Relaxed structures from a DFT study of Au on In's site in In2O3 (Ia-3)

They can include metastable forms and reference structures, such as a clean host or a free molecule. Learned potentials proposed many of the starting structures, and made any amorphous part.

A periodic cell (AuIn31O48), relaxed in r2SCAN:
80
Lattice="0 0 -10.1568 0 10.1568 0 10.1568 0 0" pbc="T T T"
In 7.588 2.227 -10.107
In 2.509 2.864 -10.141
O 3.625 1.343 -9.205
O 6.471 3.772 -9.173
O 1.429 6.432 -9.186
O 8.802 8.926 -9.228
O 1.301 9.236 -8.87
O 0.959 3.669 -8.814
O 6.058 6.54 -8.829
O 4.054 8.727 -8.819
O 6.334 0.953 -8.722
O 3.722 4.111 -8.736
O 8.81 6.102 -8.737
O 8.943 1.666 -8.628
In 5.054 2.551 -7.954
In 0.013 7.638 -7.975
In 2.866 0.017 -7.639
In 7.949 0.091 -7.59
In 2.193 5.083 -7.622
In 7.267 5.099 -7.616
In 5.076 7.633 -7.285
In 10.133 2.578 -7.236
O 1.331 0.969 -6.523
O 8.794 4.157 -6.471
O 3.743 6.044 -6.517
O 9.17 8.753 -6.459
O 6.424 9.204 -6.509
O 4.095 1.428 -6.42
O 6.042 3.656 -6.416
O 0.964 6.51 -6.437
O 6.494 6.434 -6.05
O 3.652 8.823 -6.07
O 1.427 3.736 -6.042
O 8.746 1.35 -5.941
In 5.077 0 -5.081
In 2.532 2.183 -5.069
In 7.606 2.894 -5.062
In 5.077 5.078 -5.082
In 10.155 5.079 -5.08
In 2.55 7.262 -5.1
In 7.622 7.972 -5.092
In 0 10.155 -5.081
O 1.411 8.805 -4.219
O 6.502 1.333 -4.092
O 3.661 3.722 -4.113
O 8.727 6.42 -4.119
O 3.731 0.953 -3.652
O 0.984 1.403 -3.703
O 9.19 3.646 -3.723
O 1.36 6 -3.689
O 4.112 6.499 -3.747
O 6.06 8.729 -3.743
O 6.411 4.112 -3.645
O 8.824 9.186 -3.639
In 5.079 2.524 -2.877
In 0.022 7.577 -2.925
In 2.205 10.067 -2.571
In 2.886 5.056 -2.546
In 7.961 5.073 -2.539
In 7.289 10.139 -2.524
In 10.142 2.517 -2.186
In 5.101 7.604 -2.209
O 1.208 8.493 -1.531
O 1.344 4.054 -1.424
O 6.431 6.045 -1.426
O 3.82 9.202 -1.442
O 8.854 0.919 -1.292
O 6.1 1.429 -1.344
O 4.097 3.617 -1.333
O 9.195 6.487 -1.347
O 8.725 3.723 -0.976
O 3.682 6.384 -0.989
O 6.529 8.813 -0.958
O 1.354 1.23 -0.933
In 2.566 7.928 -0.055
In 5.077 0 -0.004
Au 10.155 0 -0.003
In 5.077 5.078 -0.002
In 10.155 5.077 -0.002
In 7.644 7.292 -0.022

A periodic cell (AuIn31O48, charge +2), relaxed in r2SCAN:
80
Lattice="0 0 -10.1568 0 10.1568 0 10.1568 0 0" pbc="T T T"
In 5.085 0.006 -10.15
In 0.006 5.085 -10.151
In 5.084 5.085 -10.151
Au 0.003 0.001 -10.147
In 7.601 2.218 -10.142
In 2.555 2.909 -10.113
O 8.847 8.883 -9.274
O 3.671 1.357 -9.201
O 6.522 3.758 -9.175
O 1.426 6.459 -9.173
O 9.287 1.321 -8.873
O 0.956 3.671 -8.801
O 6.046 6.538 -8.824
O 4.054 8.756 -8.795
O 1.286 9.288 -8.837
O 6.458 0.984 -8.73
O 3.742 4.127 -8.714
O 8.806 6.113 -8.745
In 5.093 2.567 -7.945
In 0.013 7.603 -7.94
In 2.91 0.045 -7.601
In 2.212 5.094 -7.59
In 7.276 5.112 -7.606
In 7.95 10.152 -7.591
In 5.058 7.619 -7.265
In 0.045 2.556 -7.248
O 1.357 0.957 -6.486
O 8.835 4.122 -6.526
O 3.739 6.061 -6.485
O 6.411 9.187 -6.51
O 4.127 1.444 -6.414
O 6.06 3.672 -6.417
O 0.981 6.524 -6.401
O 9.185 8.742 -6.446
O 8.756 1.361 -6.104
O 1.443 3.743 -6.03
O 6.497 6.43 -6.048
O 3.631 8.835 -6.035
In 0.007 0.006 -5.072
In 5.084 0.006 -5.072
In 2.567 2.213 -5.064
In 7.618 2.892 -5.099
In 0.006 5.085 -5.073
In 5.085 5.085 -5.072
In 7.602 7.957 -5.082
In 2.55 7.276 -5.046
O 6.538 1.333 -4.11
O 3.671 3.74 -4.096
O 8.726 6.427 -4.115
O 1.412 8.807 -4.043
O 0.984 1.427 -3.699
O 9.186 3.647 -3.746
O 6.43 4.109 -3.66
O 4.108 6.498 -3.727
O 6.042 8.726 -3.731
O 8.811 9.212 -3.659
O 3.757 0.982 -3.634
O 1.333 6.047 -3.619
In 5.111 2.551 -2.881
In 10.125 7.615 -2.896
In 2.218 0.014 -2.555
In 7.957 5.076 -2.555
In 2.892 5.059 -2.538
In 7.26 10.124 -2.542
In 10.154 2.568 -2.208
In 5.075 7.603 -2.2
O 6.114 1.413 -1.35
O 1.361 4.054 -1.401
O 6.426 6.042 -1.431
O 3.71 9.186 -1.414
O 8.886 0.881 -1.307
O 4.122 3.631 -1.322
O 9.212 6.497 -1.346
O 0.881 8.85 -1.272
O 8.742 3.71 -0.972
O 3.646 6.412 -0.97
O 1.316 1.282 -0.869
O 6.497 8.812 -0.945
In 7.614 7.261 -0.032
In 2.566 7.951 -0.003

A periodic cell (AuIn31O48, charge -2), relaxed in r2SCAN:
80
Lattice="0 0 -10.1568 0 10.1568 0 10.1568 0 0" pbc="T T T"
In 2.562 7.943 -10.112
O 3.611 1.327 -9.183
O 6.477 3.747 -9.213
O 1.435 6.325 -9.224
O 8.726 8.832 -9.115
O 0.975 3.62 -8.832
O 6.075 6.5 -8.825
O 4.218 8.732 -8.831
O 6.354 0.967 -8.742
O 8.937 1.659 -8.695
O 3.742 4.096 -8.74
O 8.822 6.057 -8.727
O 1.565 8.872 -8.458
In 5.068 2.534 -7.981
In 0.002 7.615 -7.952
In 7.965 0.062 -7.634
In 2.196 5.062 -7.643
In 7.279 5.062 -7.644
In 2.905 10.145 -7.598
In 10.136 2.553 -7.276
In 5.118 7.625 -7.283
O 1.33 0.982 -6.527
O 8.801 4.133 -6.489
O 3.752 6.039 -6.528
O 6.445 9.207 -6.507
O 4.106 1.43 -6.422
O 6.043 3.649 -6.425
O 0.967 6.467 -6.423
O 9.182 8.738 -6.41
O 1.43 3.736 -6.061
O 6.519 6.419 -6.052
O 8.733 1.344 -5.976
O 3.713 8.801 -6.032
In 0.004 0.002 -5.089
In 5.083 0.003 -5.088
In 2.523 2.186 -5.088
In 7.618 2.89 -5.058
In 0.004 5.079 -5.088
In 5.082 5.081 -5.088
In 2.546 7.269 -5.118
In 7.641 7.976 -5.09
O 1.43 8.816 -4.202
O 6.452 1.358 -4.142
O 3.644 3.741 -4.122
O 8.734 6.425 -4.115
O 0.982 1.421 -3.764
O 9.195 3.692 -3.753
O 6.057 8.731 -3.752
O 3.719 0.954 -3.669
O 1.361 6.028 -3.686
O 4.119 6.511 -3.75
O 6.411 4.122 -3.648
O 8.834 9.179 -3.649
In 5.046 2.535 -2.892
In 0.027 7.608 -2.9
In 7.259 0.014 -2.575
In 2.883 5.098 -2.532
In 7.967 5.099 -2.534
In 2.199 10.098 -2.544
In 0.003 2.544 -2.223
In 5.094 7.628 -2.194
O 8.599 1.286 -1.713
O 1.222 8.507 -1.48
O 4.088 3.659 -1.351
O 1.34 4.101 -1.45
O 6.421 6.064 -1.437
O 3.808 9.193 -1.432
O 5.945 1.427 -1.344
O 9.188 6.541 -1.343
O 1.438 1.326 -1.059
O 8.727 3.835 -0.953
O 3.684 6.414 -0.962
O 6.552 8.833 -0.99
In 7.598 2.218 -0.064
In 5.081 0.002 -0.009
In 2.509 2.844 -0.014
In 0.003 5.08 -0.011
In 5.081 5.08 -0.01
In 7.654 7.315 -0.005
Au 0.003 10.152 -0.012

A periodic cell (AuIn31O48, charge -1, atomic moments summing to 1 μB), relaxed in r2SCAN:
80
Lattice="0 0 -10.1568 0 10.1568 0 10.1568 0 0" pbc="T T T"
In 2.556 7.959 -10.103
O 3.638 1.334 -9.189
O 6.498 3.733 -9.21
O 1.438 6.343 -9.213
O 8.756 8.798 -9.153
O 9.135 1.45 -8.848
O 0.971 3.632 -8.827
O 6.062 6.492 -8.823
O 4.211 8.738 -8.822
O 6.42 0.979 -8.75
O 3.742 4.099 -8.743
O 8.82 6.05 -8.73
O 1.522 8.938 -8.503
In 5.083 2.531 -7.983
In 0.02 7.599 -7.951
In 7.975 0.002 -7.645
In 2.199 5.06 -7.628
In 7.282 5.067 -7.638
In 2.911 10.136 -7.601
In 10.155 2.518 -7.305
In 5.106 7.615 -7.276
O 1.343 0.97 -6.512
O 8.818 4.104 -6.52
O 3.747 6.042 -6.517
O 6.437 9.195 -6.508
O 4.114 1.428 -6.429
O 6.046 3.655 -6.434
O 0.978 6.472 -6.411
O 9.189 8.726 -6.412
O 8.731 1.342 -6.06
O 1.423 3.729 -6.06
O 6.518 6.413 -6.05
O 3.696 8.798 -6.023
In 0.004 0 -5.088
In 5.082 0.002 -5.089
In 2.533 2.193 -5.09
In 7.622 2.886 -5.086
In 0.003 5.08 -5.088
In 5.081 5.08 -5.089
In 2.541 7.274 -5.09
In 7.63 7.967 -5.085
O 6.467 1.363 -4.152
O 3.645 3.747 -4.125
O 8.739 6.431 -4.114
O 1.433 8.818 -4.115
O 0.973 1.434 -3.763
O 9.185 3.687 -3.765
O 3.726 0.965 -3.668
O 6.417 4.118 -3.66
O 1.345 6.056 -3.655
O 4.117 6.505 -3.742
O 6.048 8.733 -3.747
O 8.819 9.189 -3.664
In 5.057 2.546 -2.899
In 0.008 7.642 -2.87
In 7.252 0.024 -2.574
In 2.187 0.001 -2.53
In 2.882 5.093 -2.538
In 7.963 5.1 -2.548
In 10.142 2.56 -2.223
In 5.079 7.629 -2.193
O 8.641 1.221 -1.671
O 5.953 1.424 -1.353
O 4.1 3.668 -1.353
O 1.343 4.11 -1.446
O 6.421 6.061 -1.433
O 3.743 9.181 -1.425
O 9.192 6.529 -1.348
O 1.028 8.709 -1.327
O 1.406 1.361 -1.023
O 8.724 3.817 -0.962
O 3.664 6.428 -0.965
O 6.524 8.826 -0.986
In 7.608 2.201 -0.071
Au 0.003 0.002 -0.009
In 5.082 0.002 -0.01
In 2.525 2.866 -0.015
In 0.003 5.08 -0.01
In 5.081 5.08 -0.01
In 7.637 7.295 -0.004

A periodic cell (AuIn31O48, charge +1, atomic moments summing to 0.9 μB), relaxed in r2SCAN:
80
Lattice="0 0 -10.1568 0 10.1568 0 10.1568 0 0" pbc="T T T"
In 7.593 2.218 -10.131
In 2.525 2.886 -10.138
O 8.813 8.898 -9.259
O 3.642 1.349 -9.213
O 6.495 3.761 -9.182
O 1.421 6.444 -9.191
O 1.287 9.258 -8.854
O 9.133 1.469 -8.78
O 0.953 3.671 -8.817
O 6.043 6.535 -8.836
O 4.05 8.742 -8.82
O 6.394 0.972 -8.732
O 3.727 4.119 -8.735
O 8.802 6.106 -8.749
In 5.066 2.558 -7.959
In 0.007 7.619 -7.966
In 2.879 0.029 -7.631
In 7.944 0.035 -7.601
In 2.194 5.087 -7.617
In 7.265 5.107 -7.621
In 0 2.562 -7.26
In 5.058 7.625 -7.285
O 1.335 0.963 -6.513
O 8.808 4.132 -6.515
O 3.733 6.052 -6.511
O 9.172 8.745 -6.459
O 6.41 9.193 -6.519
O 4.103 1.435 -6.428
O 6.044 3.664 -6.427
O 0.966 6.515 -6.427
O 6.488 6.43 -6.058
O 3.633 8.829 -6.063
O 8.738 1.356 -6.039
O 1.425 3.739 -6.047
In 5.073 0.003 -5.088
In 10.152 0.002 -5.087
In 2.541 2.198 -5.078
In 7.604 2.892 -5.091
In 5.073 5.081 -5.087
In 10.151 5.082 -5.088
In 2.542 7.27 -5.083
In 7.605 7.962 -5.096
O 6.512 1.333 -4.111
O 3.658 3.73 -4.115
O 8.72 6.422 -4.126
O 1.408 8.806 -4.133
O 3.738 0.969 -3.654
O 0.974 1.417 -3.714
O 9.181 3.646 -3.746
O 6.413 4.11 -3.662
O 1.338 6.029 -3.658
O 4.102 6.497 -3.747
O 6.043 8.727 -3.747
O 8.81 9.199 -3.661
In 5.088 2.537 -2.887
In 10.145 7.601 -2.914
In 2.882 5.054 -2.553
In 7.952 5.074 -2.556
In 2.204 10.127 -2.574
In 7.266 10.133 -2.543
In 10.139 2.542 -2.206
In 5.08 7.603 -2.215
O 6.098 1.42 -1.354
O 1.345 4.056 -1.424
O 6.419 6.043 -1.438
O 9.194 6.491 -1.356
O 1.012 8.695 -1.392
O 3.753 9.189 -1.442
O 8.859 0.903 -1.321
O 4.103 3.625 -1.337
O 8.725 3.718 -0.982
O 3.652 6.4 -0.991
O 6.504 8.812 -0.961
O 1.334 1.262 -0.916
In 5.073 0.003 -0.01
Au 10.15 0.005 -0.007
In 5.074 5.08 -0.009
In 10.151 5.081 -0.008
In 7.621 7.274 -0.035
In 2.554 7.943 -0.042

A periodic cell (AuIn31O48), relaxed in r2SCAN:
80
Lattice="0 0 -10.1568 0 10.1568 0 10.1568 0 0" pbc="T T T"
In 5.073 5.097 -10.151
In 7.611 7.287 -10.144
In 2.543 7.977 -10.147
O 3.82 1.505 -9.423
O 6.504 3.764 -9.195
O 1.401 6.448 -9.182
O 8.774 8.812 -9.191
O 9.202 1.431 -8.83
O 0.962 3.674 -8.834
O 5.995 6.571 -8.806
O 6.464 0.971 -8.738
O 3.726 4.155 -8.741
O 8.784 6.041 -8.732
O 3.993 8.905 -8.698
O 1.326 9.193 -8.7
In 5.047 2.513 -8.017
In 10.134 7.585 -7.935
In 7.984 -0.001 -7.62
In 2.189 5.078 -7.62
In 7.233 5.078 -7.62
Au 2.702 10.155 -7.619
In 10.134 2.571 -7.305
In 5.046 7.643 -7.224
O 1.327 0.962 -6.539
O 3.994 1.252 -6.543
O 8.784 4.115 -6.508
O 3.726 6.001 -6.498
O 6.464 9.185 -6.501
O 5.996 3.584 -6.434
O 0.963 6.48 -6.406
O 9.201 8.724 -6.41
O 1.403 3.707 -6.059
O 8.775 1.343 -6.05
O 6.504 6.392 -6.045
O 3.817 8.653 -5.819
In 2.544 2.178 -5.093
In 7.612 2.867 -5.095
In 5.073 5.058 -5.089
In 10.147 5.064 -5.074
In 7.619 7.944 -5.074
In 5.086 10.114 -5.073
In 10.154 10.131 -5.062
In 2.549 7.237 -5.043
O 6.494 1.327 -4.147
O 3.649 3.711 -4.142
O 8.736 6.412 -4.103
O 1.421 8.807 -4.088
O 0.977 1.418 -3.767
O 3.748 0.973 -3.67
O 9.181 3.643 -3.745
O 6.428 4.102 -3.674
O 4.133 6.446 -3.698
O 6.09 8.713 -3.702
O 1.337 6.032 -3.645
O 8.822 9.178 -3.643
In 5.086 2.543 -2.891
In 0.005 7.613 -2.869
In 2.213 -0.001 -2.541
In 7.279 0 -2.542
In 2.892 5.078 -2.541
In 7.951 5.077 -2.541
In 0.004 2.541 -2.214
In 5.085 7.613 -2.191
O 8.822 0.976 -1.44
O 6.092 1.441 -1.381
O 4.132 3.71 -1.386
O 1.337 4.122 -1.438
O 6.428 6.053 -1.41
O 3.747 9.182 -1.413
O 9.18 6.512 -1.338
O 0.976 8.736 -1.316
O 1.421 1.349 -0.995
O 8.737 3.743 -0.98
O 3.649 6.445 -0.942
O 6.494 8.829 -0.936
In 5.086 0.042 -0.011
In 10.154 0.023 -0.022
In 7.619 2.212 -0.009
In 2.549 2.919 -0.039
In 10.147 5.091 -0.009

A periodic cell (AuIn31O48, charge +2), relaxed in r2SCAN:
80
Lattice="0 0 -10.1568 0 10.1568 0 10.1568 0 0" pbc="T T T"
In 7.636 7.287 -10.152
O 6.513 3.751 -9.187
O 1.427 6.457 -9.174
O 8.82 8.822 -9.179
O 3.5 1.303 -9.135
O 9.204 1.419 -8.815
O 0.96 3.692 -8.82
O 6.013 6.539 -8.828
O 6.412 0.984 -8.74
O 3.739 4.076 -8.737
O 8.8 6.057 -8.726
O 4.128 8.889 -8.713
O 1.497 9.215 -8.664
In 5.106 2.559 -7.984
In 0 7.589 -7.932
In 2.202 5.077 -7.617
In 7.273 5.077 -7.616
Au 2.96 10.153 -7.615
In 7.976 10.155 -7.617
In -0.001 2.566 -7.301
In 5.104 7.595 -7.25
O 1.499 0.94 -6.567
O 4.128 1.263 -6.524
O 8.799 4.097 -6.506
O 3.739 6.077 -6.496
O 6.412 9.17 -6.494
O 6.012 3.614 -6.404
O 0.96 6.462 -6.414
O 9.203 8.734 -6.418
O 8.821 1.332 -6.054
O 1.427 3.697 -6.059
O 3.5 8.848 -6.098
O 6.513 6.403 -6.046
In 2.55 2.204 -5.053
In 7.636 2.866 -5.081
In 5.093 5.085 -5.061
In 10.144 5.053 -5.07
In 2.49 7.224 -5.057
In 7.643 7.938 -5.068
In 0.02 10.123 -5.065
In 5.115 10.117 -5.042
O 6.518 1.327 -4.124
O 3.667 3.733 -4.12
O 8.741 6.408 -4.102
O 1.439 8.8 -4.084
O 0.986 1.408 -3.771
O 3.758 0.957 -3.692
O 9.187 3.638 -3.743
O 6.43 4.104 -3.659
O 4.1 6.517 -3.739
O 6.057 8.709 -3.732
O 1.328 6.024 -3.643
O 8.828 9.175 -3.647
In 5.099 2.55 -2.89
In 0.003 7.607 -2.86
In 2.881 5.077 -2.538
In 7.964 5.077 -2.538
In 2.215 10.155 -2.539
In 7.3 10.155 -2.538
In 0.002 2.545 -2.216
In 5.099 7.604 -2.186
O 8.827 0.978 -1.428
O 1.327 4.129 -1.434
O 6.43 6.05 -1.417
O 3.758 9.197 -1.387
O 6.056 1.443 -1.345
O 4.1 3.637 -1.337
O 9.187 6.516 -1.333
O 0.987 8.745 -1.305
O 1.44 1.354 -0.992
O 8.741 3.746 -0.975
O 3.667 6.421 -0.957
O 6.518 8.826 -0.951
In 0.02 0.031 -0.012
In 5.115 0.036 -0.035
In 7.644 2.216 -0.008
In 2.49 2.929 -0.018
In 5.093 5.069 -0.016
In 10.144 5.101 -0.006
In 2.551 7.95 -0.022

A periodic cell (AuIn31O48, charge -2, atomic moments summing to 1.7 μB), relaxed in r2SCAN:
80
Lattice="0 0 -10.1568 0 10.1568 0 10.1568 0 0" pbc="T T T"
In 7.61 2.189 -10.155
In 5.068 5.081 -10.145
In 7.604 7.266 -10.148
In 2.539 7.958 -10.146
In 5.08 10.148 -10.146
O 3.831 1.478 -9.405
O 6.502 3.742 -9.192
O 1.414 6.395 -9.192
O 8.716 8.802 -9.191
O 9.195 1.421 -8.825
O 0.963 3.643 -8.827
O 6.026 6.52 -8.803
O 4.075 8.751 -8.797
O 1.265 9.123 -8.786
O 6.456 0.955 -8.73
O 3.728 4.137 -8.732
O 8.799 6.027 -8.733
In 5.05 2.501 -7.986
In 10.143 7.59 -7.955
In 2.188 5.068 -7.618
In 7.249 5.068 -7.618
Au 2.723 10.134 -7.615
In 7.976 10.147 -7.617
In 10.147 2.542 -7.282
In 5.051 7.637 -7.246
O 1.278 1.005 -6.461
O 8.803 4.106 -6.506
O 3.728 6 -6.502
O 6.457 9.183 -6.502
O 4.09 1.399 -6.426
O 6.03 3.621 -6.431
O 0.963 6.49 -6.411
O 9.196 8.714 -6.412
O 8.725 1.332 -6.044
O 1.416 3.735 -6.044
O 6.503 6.396 -6.043
O 3.83 8.662 -5.829
In 2.546 2.176 -5.092
In 7.606 2.87 -5.088
In 5.068 5.054 -5.089
In 10.152 5.066 -5.077
In 2.551 7.25 -5.059
In 7.612 7.949 -5.08
In 5.082 10.147 -5.087
In 10.154 10.141 -5.068
O 6.504 1.33 -4.117
O 3.646 3.716 -4.118
O 8.728 6.407 -4.108
O 1.416 8.802 -4.103
O 0.972 1.418 -3.734
O 9.181 3.642 -3.74
O 6.419 4.098 -3.661
O 4.125 6.448 -3.708
O 6.08 8.718 -3.714
O 3.744 0.967 -3.641
O 1.337 6.032 -3.647
O 8.819 9.176 -3.647
In 5.078 2.528 -2.877
In -0.001 7.606 -2.881
In 2.887 5.068 -2.538
In 7.951 5.068 -2.54
In 2.205 10.146 -2.54
In 7.273 10.146 -2.538
In 0 2.527 -2.2
In 5.077 7.608 -2.2
O 8.818 0.961 -1.432
O 6.079 1.417 -1.363
O 4.125 3.689 -1.369
O 1.336 4.103 -1.432
O 6.418 6.037 -1.418
O 0.97 8.718 -1.351
O 3.741 9.167 -1.434
O 9.18 6.496 -1.339
O 1.415 1.332 -0.979
O 8.727 3.728 -0.975
O 3.647 6.42 -0.957
O 6.498 8.807 -0.958
In 2.549 2.884 -0.02
In 10.15 5.066 -0.003
In 10.147 10.149 -0.016

A periodic cell (AuIn31O48, charge +1, atomic moments summing to 0.9 μB), relaxed in r2SCAN:
80
Lattice="0 0 -10.1568 0 10.1568 0 10.1568 0 0" pbc="T T T"
In 7.62 7.287 -10.151
O 3.673 1.402 -9.284
O 6.5 3.754 -9.192
O 1.411 6.452 -9.18
O 8.79 8.817 -9.187
O 9.199 1.425 -8.823
O 0.959 3.681 -8.828
O 6.002 6.556 -8.82
O 6.435 0.977 -8.741
O 3.73 4.118 -8.74
O 8.788 6.047 -8.731
O 4.049 8.889 -8.711
O 1.399 9.207 -8.687
In 5.071 2.535 -7.999
In 10.142 7.588 -7.938
Au 2.819 -0.001 -7.62
In 7.975 -0.001 -7.62
In 2.193 5.078 -7.62
In 7.247 5.078 -7.62
In 10.142 2.568 -7.302
In 5.07 7.62 -7.242
O 1.399 0.948 -6.552
O 4.049 1.268 -6.53
O 8.787 4.108 -6.509
O 3.731 6.038 -6.499
O 6.434 9.178 -6.499
O 6.002 3.599 -6.42
O 0.959 6.474 -6.412
O 9.199 8.73 -6.416
O 8.791 1.337 -6.053
O 1.412 3.703 -6.06
O 6.5 6.401 -6.048
O 3.672 8.753 -5.957
In 2.543 2.192 -5.074
In 7.621 2.868 -5.089
In 5.077 5.069 -5.079
In 10.143 5.06 -5.075
In 2.516 7.231 -5.052
In 7.626 7.944 -5.074
In 0.002 10.129 -5.062
In 5.095 10.12 -5.063
O 6.502 1.329 -4.134
O 3.653 3.724 -4.13
O 8.733 6.412 -4.106
O 1.424 8.804 -4.09
O 0.976 1.415 -3.769
O 3.747 0.966 -3.681
O 9.18 3.642 -3.745
O 6.424 4.104 -3.667
O 4.111 6.484 -3.723
O 6.06 8.713 -3.724
O 1.328 6.029 -3.645
O 8.816 9.177 -3.645
In 5.086 2.546 -2.893
In 10.155 7.611 -2.867
In 2.208 -0.001 -2.541
In 7.28 -0.001 -2.541
In 2.882 5.077 -2.541
In 7.955 5.078 -2.541
In 10.155 2.544 -2.216
In 5.086 7.609 -2.189
O 8.816 0.978 -1.437
O 6.061 1.441 -1.359
O 4.111 3.671 -1.361
O 1.328 4.125 -1.438
O 6.424 6.052 -1.417
O 3.747 9.189 -1.403
O 9.179 6.514 -1.338
O 0.976 8.74 -1.314
O 1.424 1.351 -0.992
O 8.734 3.744 -0.977
O 3.653 6.431 -0.953
O 6.501 8.827 -0.948
In 0.001 0.026 -0.02
In 5.096 0.035 -0.02
In 7.626 2.213 -0.009
In 2.517 2.925 -0.031
In 5.077 5.085 -0.005
In 10.143 5.096 -0.009
In 2.542 7.963 -0.009

A periodic cell (AuIn31O48, charge +2), relaxed in HSE06:
80
Lattice="0 0 -10.1568 0 10.1568 0 10.1568 0 0" pbc="T T T"
Au 0.01 0.013 -10.155
In 5.083 0.006 -10.151
In 0.005 5.083 -10.15
In 5.085 5.085 -10.151
In 2.564 7.957 -10.154
In 7.605 2.212 -10.147
In 2.555 2.905 -10.11
O 8.865 8.899 -9.287
O 3.676 1.358 -9.195
O 6.52 3.752 -9.176
O 1.421 6.464 -9.171
O 9.299 1.306 -8.886
O 1.27 9.299 -8.851
O 0.961 3.676 -8.798
O 6.051 6.532 -8.823
O 4.05 8.762 -8.792
O 6.464 0.985 -8.736
O 3.741 4.122 -8.717
O 8.805 6.12 -8.75
In 5.096 2.565 -7.944
In 0.011 7.604 -7.943
In 2.903 0.045 -7.603
In 7.957 0.003 -7.592
In 2.213 5.096 -7.592
In 7.28 5.106 -7.609
In 0.045 2.554 -7.253
In 5.061 7.621 -7.267
O 1.357 0.961 -6.481
O 8.835 4.118 -6.52
O 3.739 6.065 -6.485
O 9.182 8.747 -6.453
O 6.417 9.188 -6.508
O 4.121 1.439 -6.417
O 6.065 3.672 -6.417
O 0.981 6.519 -6.404
O 8.761 1.365 -6.107
O 6.497 6.429 -6.054
O 1.439 3.741 -6.035
O 3.636 8.836 -6.039
In 0.005 0.006 -5.072
In 5.084 0.006 -5.072
In 2.564 2.213 -5.061
In 7.62 2.89 -5.094
In 0.005 5.084 -5.072
In 5.084 5.085 -5.072
In 2.548 7.28 -5.05
In 7.604 7.956 -5.083
O 6.531 1.334 -4.107
O 3.671 3.74 -4.092
O 8.729 6.428 -4.11
O 1.406 8.805 -4.038
O 0.985 1.421 -3.693
O 9.188 3.649 -3.739
O 6.429 4.104 -3.659
O 4.103 6.497 -3.728
O 6.046 8.729 -3.729
O 8.81 9.207 -3.664
O 3.751 0.981 -3.638
O 1.334 6.051 -3.625
In 5.106 2.548 -2.877
In 10.122 7.614 -2.893
In 2.212 0.01 -2.552
In 7.956 5.073 -2.553
In 2.89 5.062 -2.536
In 7.263 10.124 -2.544
In 0.002 2.564 -2.199
In 5.073 7.604 -2.201
O 6.118 1.407 -1.353
O 1.365 4.05 -1.395
O 6.428 6.048 -1.427
O 3.704 9.182 -1.41
O 8.895 0.87 -1.297
O 4.118 3.637 -1.321
O 9.207 6.492 -1.345
O 0.869 8.86 -1.26
O 8.747 3.704 -0.974
O 3.649 6.417 -0.969
O 1.31 1.274 -0.86
O 6.492 8.812 -0.949
In 7.614 7.265 -0.033

A periodic cell (AuIn31O48, charge +1, net moment 1 μB), relaxed in HSE06:
80
Lattice="0 0 -10.1568 0 10.1568 0 10.1568 0 0" pbc="T T T"
In 7.595 2.214 -10.136
In 2.526 2.883 -10.138
O 8.824 8.911 -9.268
O 3.645 1.35 -9.208
O 6.493 3.758 -9.183
O 1.415 6.448 -9.188
O 1.275 9.267 -8.864
O 9.13 1.468 -8.78
O 0.957 3.675 -8.817
O 8.798 6.11 -8.755
O 6.046 6.531 -8.835
O 4.045 8.747 -8.817
O 6.396 0.975 -8.736
O 3.725 4.114 -8.739
In 5.068 2.557 -7.958
In 0.002 7.623 -7.973
In 2.875 0.029 -7.632
In 7.945 0.035 -7.603
In 2.195 5.089 -7.619
In 7.264 5.104 -7.621
In 0.002 2.561 -7.261
In 5.06 7.626 -7.288
O 1.336 0.965 -6.509
O 8.808 4.128 -6.512
O 3.732 6.056 -6.51
O 9.169 8.749 -6.463
O 6.412 9.192 -6.515
O 4.098 1.43 -6.43
O 6.048 3.664 -6.426
O 0.965 6.513 -6.433
O 1.421 3.738 -6.052
O 6.487 6.432 -6.062
O 3.639 8.828 -6.067
O 8.741 1.357 -6.042
In 5.073 0.002 -5.087
In 10.151 0.003 -5.087
In 2.54 2.2 -5.078
In 7.605 2.89 -5.086
In 5.073 5.081 -5.087
In 10.151 5.081 -5.087
In 2.541 7.271 -5.087
In 7.606 7.963 -5.095
O 6.508 1.333 -4.106
O 3.659 3.73 -4.111
O 8.725 6.424 -4.123
O 1.405 8.804 -4.131
O 3.733 0.969 -3.658
O 0.977 1.413 -3.711
O 9.181 3.648 -3.741
O 6.414 4.106 -3.663
O 1.338 6.034 -3.662
O 4.099 6.497 -3.747
O 6.048 8.732 -3.743
O 8.81 9.196 -3.664
In 5.086 2.535 -2.886
In 10.143 7.6 -2.912
In 2.881 5.058 -2.553
In 7.952 5.072 -2.555
In 2.2 10.126 -2.57
In 7.272 10.132 -2.541
In 10.145 2.539 -2.202
In 5.079 7.604 -2.215
O 6.101 1.414 -1.356
O 1.348 4.051 -1.419
O 6.421 6.048 -1.434
O 9.189 6.486 -1.356
O 1.018 8.691 -1.395
O 3.751 9.187 -1.437
O 8.872 0.895 -1.308
O 4.101 3.631 -1.339
O 8.732 3.713 -0.985
O 3.653 6.404 -0.991
O 6.502 8.812 -0.966
O 1.321 1.252 -0.904
In 5.073 0.002 -0.008
In 5.073 5.081 -0.008
In 10.152 5.081 -0.009
In 7.621 7.28 -0.036
In 2.551 7.947 -0.037
Au 10.153 10.156 -0.01
